Relaxed structures: AgPd2AuSn2

Films of AgPd2AuSn2 with (10-10) faces were cut to different thicknesses. Each has the bulk's composition, and bare surfaces. The in-plane lattice was held at the bulk's, and all atoms relaxed.

The (10-10) surface of AgPd2AuSn2 (P-3m1), 4.0 Å film, relaxed in PBEsol (VASP):
6
Lattice="4.6556 0 0 0 5.6292 0 0 0 15.6807" pbc="T T F"
Sn 0 1.702 6.355
Pd 0 4.479 6.832
Ag 2.328 0 7.84
Au 2.328 2.815 7.84
Pd 0 1.15 8.848
Sn 0 3.927 9.325

The (10-10) surface of AgPd2AuSn2 (P-3m1), 8.0 Å film, relaxed in PBEsol (VASP):
12
Lattice="4.6556 0 0 0 5.6292 0 0 0 19.7017" pbc="T T F"
Sn 0 1.806 6.736
Au 2.328 3.218 6.79
Pd 0 4.676 6.949
Ag 2.328 0.317 7.757
Pd 0 0.916 9.353
Sn 0 3.75 9.374
Sn 2.328 1.879 10.328
Pd 2.328 4.713 10.348
Ag 0 5.312 11.945
Pd 2.328 0.953 12.753
Au 0 2.411 12.912
Sn 2.328 3.823 12.965

The (10-10) surface of AgPd2AuSn2 (P-3m1), 12.1 Å film, relaxed in PBEsol (VASP):
18
Lattice="4.6556 0 0 0 5.6292 0 0 0 23.7227" pbc="T T F"
Sn 0 0.67 6.373
Pd 0 3.541 6.845
Au 2.328 2.079 7.354
Ag 2.328 4.899 7.763
Pd 0 1.418 8.988
Sn 0 4.201 9.34
Sn 2.328 1.292 10.254
Pd 2.328 4.113 10.791
Ag 0 0 11.861
Au 0 2.815 11.861
Pd 2.328 1.516 12.931
Sn 2.328 4.338 13.469
Sn 0 1.428 14.383
Pd 0 4.211 14.735
Ag 2.328 0.73 15.959
Au 2.328 3.55 16.369
Pd 0 2.088 16.878
Sn 0 4.96 17.349

The (10-10) surface of AgPd2AuSn2 (P-3m1), 16.1 Å film, relaxed in PBEsol (VASP):
24
Lattice="4.6556 0 0 0 5.6292 0 0 0 27.7437" pbc="T T F"
Sn 0 0.896 6.066
Pd 0 3.78 6.767
Au 2.328 2.244 7.13
Ag 2.328 5.055 7.788
Pd 0 1.122 8.715
Sn 0 3.875 9.344
Sn 2.328 1.458 10.051
Pd 2.328 4.146 10.757
Ag 0 0.261 11.485
Au 0 3.118 12.215
Pd 2.328 1.502 12.731
Sn 2.328 4.439 13.426
Sn 0 1.19 14.318
Pd 0 4.127 15.013
Au 2.328 2.512 15.528
Ag 2.328 5.368 16.259
Pd 0 1.483 16.987
Sn 0 4.171 17.693
Sn 2.328 1.754 18.4
Pd 2.328 4.507 19.029
Ag 0 0.574 19.955
Au 0 3.385 20.614
Pd 2.328 1.85 20.977
Sn 2.328 4.733 21.678
